Crystal record: Mg2Ag5 (Immm)

The starting structure is that of Ag (Fm-3m), with 2/7 of the Ag replaced by Mg in one ordered arrangement.

We optimised the atoms and lattice with plane-wave PBEsol in VASP, keeping the symmetry. For comparison we relaxed it with the machine-learned potential SevenNet-0.

Computing times, on virtual CPUs of a shared server
Method | k-points | Work | Runs | Total CPU time
PBEsol (VASP) | 5×5×5 to 12×12×12 | 3 cells of 7 to 35 atoms, relaxed | 64 | 22 h
revTPSS (VASP) | 7×7×7 or 12×12×12 | 2 cells of 7 to 14 atoms, fixed geometry | 5 | 1.7 h
SevenNet-0 | n/a | 3 cells of 7 to 35 atoms, relaxed, some with phonons and elastic constants | 58 | 1.4 min
This crystal was computed as one of a series. A total includes any relaxation, mostly from another method's geometry, and further runs for band edges, spin states, other properties or references, whose cells and meshes can differ.

The density of states is a broadened average over interpolated bands, and can be 20% or more from the value at the Fermi level itself. The k-mesh alone can make changes of about 3% in the density of states, so its trend here is hardly resolved.

The crystal is orthorhombic (Immm). Its primitive cell in fractional coordinates:
a, b, c = 2.996, 4.012, 10.443 Å; α, β, γ = 101.08°, 98.25°, 90°
Mg 0.7067 0.7067 0.4134
Mg 0.2933 0.2933 0.5866
Ag 0.1423 0.1423 0.2846
Ag 0 0 0
Ag 0.8577 0.8577 0.7154
Ag 0.5697 0.5697 0.1393
Ag 0.4303 0.4303 0.8607

Property | PBEsol | SevenNet-0
Formation energy (eV/atom) | −0.082 | −0.087
Bulk modulus (GPa) | n/a | 72
Density of states within 0.4 eV of E_F (states/eV per atom) | 0.28 | n/a

At 0 K, SevenNet-0 finds no imaginary vibration in a supercell of 56 atoms.